Relaxed structures: Ti4AlGeC2

One point defect at a time was put into strained Ti4AlGeC2: Al vacancy; Al-on-Ge antisite. The perfect cell has 32 atoms. Its lattice was held, and the atoms relaxed.

A neutral Al vacancy in Ti4AlGeC2 (P-6m2), under -1.2% of biaxial strain in the (0001) plane (on the ordered crystal's own axes), 32-atom cell, relaxed in PBE (Quantum ESPRESSO):
{"group": "P-6m2", "cell": {"a": 6.082, "c": 13.449}, "sites": [["Al", "3k", 0.5006, 0.0012, 0.5], ["C", "2h", "1/3", "2/3", 0.2458], ["C", "6n", 0.333, 0.1665, 0.2464], ["Ge", "1e", "2/3", "1/3", 0], ["Ge", "3j", 0.166, 0.332, 0], ["Ti", "2g", 0, 0, 0.1592], ["Ti", "2i", "2/3", "1/3", 0.3316], ["Ti", "6n", 0.1679, 0.3359, 0.3312], ["Ti", "6n", 0.5004, 0.0007, 0.159]]}

A neutral Al-on-Ge antisite in Ti4AlGeC2 (P-6m2), under -1.2% of biaxial strain in the (0001) plane (on the ordered crystal's own axes), 32-atom cell, relaxed in PBE (Quantum ESPRESSO):
{"group": "P-6m2", "cell": {"a": 6.082, "c": 13.449}, "sites": [["Al", "1a", 0, 0, 0], ["Al", "1d", "1/3", "2/3", 0.5], ["Al", "3k", 0.3331, 0.1665, 0.5], ["C", "2i", "2/3", "1/3", 0.2462], ["C", "6n", 0.167, 0.3341, 0.2458], ["Ge", "3j", 0.5015, 0.0031, 0], ["Ti", "2g", 0, 0, 0.3312], ["Ti", "2h", "1/3", "2/3", 0.1587], ["Ti", "6n", 0.0005, 0.5003, 0.3314], ["Ti", "6n", 0.3335, 0.1667, 0.1604]]}
